Relaxed structures: Cu3Si

In Cu3Si, one Cu atom in 24 (site 1 of 2) was replaced by Fe, Ni or Ag. All runs used one cell of 32 atoms, in which the atoms and the lattice relaxed.

Cu3Si (Pmmn), relaxed in PBEsol:
{"group": "Pmmn", "origin": 2, "cell": {"a": 4.077, "b": 5.117, "c": 4.424}, "sites": [["Cu", "2a", 0.25, 0.25, 0.8453], ["Cu", "4e", 0.25, 0.0008, 0.3342], ["Si", "2b", 0.25, 0.75, 0.8209]]}

Fe substituting for Cu (site 1 of 2) in Cu3Si (Pmmn), 1 in 24, spin-polarized, relaxed in PBEsol:
{"group": "Imm2", "cell": {"a": 8.123, "b": 10.164, "c": 8.909}, "sites": [["Cu", "2a", 0, 0, 0.173], ["Cu", "2a", 0, 0, 0.6729], ["Cu", "2b", 0, 0.5, 0.6731], ["Cu", "4d", 0, 0.1234, 0.9159], ["Cu", "4d", 0, 0.1234, 0.4161], ["Cu", "4d", 0, 0.3731, 0.4255], ["Cu", "4d", 0, 0.3766, 0.9168], ["Cu", "8e", 0.2464, 0.1254, 0.0836], ["Cu", "8e", 0.2487, 0.1254, 0.5795], ["Cu", "8e", 0.2492, 0.2519, 0.3258], ["Fe", "2b", 0, 0.5, 0.1839], ["Si", "4c", 0.2431, 0.5, 0.3364], ["Si", "4c", 0.2495, 0, 0.3381], ["Si", "4d", 0, 0.2497, 0.6615], ["Si", "4d", 0, 0.26, 0.1605]]}

Fe substituting for Cu (site 1 of 2) in Cu3Si (Pmmn), 1 in 24, spin-polarized, relaxed in r2SCAN (doubtful):
{"group": "Imm2", "cell": {"a": 8.155, "b": 10.226, "c": 8.937}, "sites": [["Cu", "2a", 0, 0, 0.1739], ["Cu", "2a", 0, 0, 0.6737], ["Cu", "2b", 0, 0.5, 0.6743], ["Cu", "4d", 0, 0.1238, 0.4161], ["Cu", "4d", 0, 0.1238, 0.9163], ["Cu", "4d", 0, 0.3736, 0.4257], ["Cu", "4d", 0, 0.3748, 0.9144], ["Cu", "8e", 0.2475, 0.1252, 0.0847], ["Cu", "8e", 0.2481, 0.2532, 0.3249], ["Cu", "8e", 0.2489, 0.1253, 0.579], ["Fe", "2b", 0, 0.5, 0.183], ["Si", "4c", 0.2461, 0.5, 0.3404], ["Si", "4c", 0.2494, 0, 0.3393], ["Si", "4d", 0, 0.249, 0.6603], ["Si", "4d", 0, 0.256, 0.1581]]}

Ni substituting for Cu (site 1 of 2) in Cu3Si (Pmmn), 1 in 24, relaxed in PBEsol:
{"group": "Imm2", "cell": {"a": 8.144, "b": 10.177, "c": 8.863}, "sites": [["Cu", "2a", 0, 0, 0.1726], ["Cu", "2a", 0, 0, 0.6728], ["Cu", "2b", 0, 0.5, 0.6726], ["Cu", "4d", 0, 0.1239, 0.4166], ["Cu", "4d", 0, 0.124, 0.9167], ["Cu", "4d", 0, 0.3736, 0.4209], ["Cu", "4d", 0, 0.3765, 0.9179], ["Cu", "8e", 0.248, 0.1254, 0.0826], ["Cu", "8e", 0.2495, 0.2497, 0.8267], ["Cu", "8e", 0.2498, 0.1252, 0.5815], ["Ni", "2b", 0, 0.5, 0.1812], ["Si", "4c", 0.2445, 0.5, 0.3359], ["Si", "4c", 0.2497, 0, 0.3384], ["Si", "4d", 0, 0.2498, 0.6606], ["Si", "4d", 0, 0.257, 0.1616]]}

Ni substituting for Cu (site 1 of 2) in Cu3Si (Pmmn), 1 in 24, relaxed in r2SCAN:
{"group": "Imm2", "cell": {"a": 8.158, "b": 10.215, "c": 8.886}, "sites": [["Cu", "2a", 0, 0, 0.1735], ["Cu", "2a", 0, 0, 0.6736], ["Cu", "2b", 0, 0.5, 0.6733], ["Cu", "4d", 0, 0.1239, 0.4164], ["Cu", "4d", 0, 0.1241, 0.9166], ["Cu", "4d", 0, 0.3735, 0.4208], ["Cu", "4d", 0, 0.3765, 0.9175], ["Cu", "8e", 0.248, 0.1253, 0.0829], ["Cu", "8e", 0.2495, 0.2496, 0.8259], ["Cu", "8e", 0.2498, 0.125, 0.5816], ["Ni", "2b", 0, 0.5, 0.1824], ["Si", "4c", 0.2444, 0.5, 0.337], ["Si", "4c", 0.2497, 0, 0.3395], ["Si", "4d", 0, 0.2497, 0.6593], ["Si", "4d", 0, 0.2573, 0.1605]]}

Ag substituting for Cu (site 1 of 2) in Cu3Si (Pmmn), 1 in 24, relaxed in PBEsol:
{"group": "Imm2", "cell": {"a": 8.183, "b": 10.315, "c": 8.906}, "sites": [["Ag", "2b", 0, 0.5, 0.1709], ["Cu", "2a", 0, 0, 0.1715], ["Cu", "2a", 0, 0, 0.6731], ["Cu", "2b", 0, 0.5, 0.6737], ["Cu", "4d", 0, 0.1241, 0.4139], ["Cu", "4d", 0, 0.1247, 0.9175], ["Cu", "4d", 0, 0.3717, 0.9112], ["Cu", "4d", 0, 0.3734, 0.425], ["Cu", "8e", 0.2449, 0.1296, 0.5776], ["Cu", "8e", 0.2484, 0.2537, 0.3256], ["Cu", "8e", 0.25, 0.1247, 0.0855], ["Si", "4c", 0.2451, 0, 0.8477], ["Si", "4c", 0.2494, 0.5, 0.8413], ["Si", "4d", 0, 0.2443, 0.1597], ["Si", "4d", 0, 0.2489, 0.6619]]}

Ag substituting for Cu (site 1 of 2) in Cu3Si (Pmmn), 1 in 24, relaxed in r2SCAN:
{"group": "Imm2", "cell": {"a": 8.197, "b": 10.365, "c": 8.937}, "sites": [["Ag", "2b", 0, 0.5, 0.171], ["Cu", "2a", 0, 0, 0.1723], ["Cu", "2a", 0, 0, 0.6743], ["Cu", "2b", 0, 0.5, 0.6747], ["Cu", "4d", 0, 0.1243, 0.4133], ["Cu", "4d", 0, 0.1247, 0.9176], ["Cu", "4d", 0, 0.3713, 0.9105], ["Cu", "4d", 0, 0.3735, 0.4251], ["Cu", "8e", 0.2448, 0.1299, 0.5769], ["Cu", "8e", 0.2482, 0.2544, 0.3243], ["Cu", "8e", 0.2499, 0.3753, 0.5862], ["Si", "4c", 0.245, 0, 0.8503], ["Si", "4c", 0.2494, 0.5, 0.8427], ["Si", "4d", 0, 0.2441, 0.1585], ["Si", "4d", 0, 0.2487, 0.6609]]}
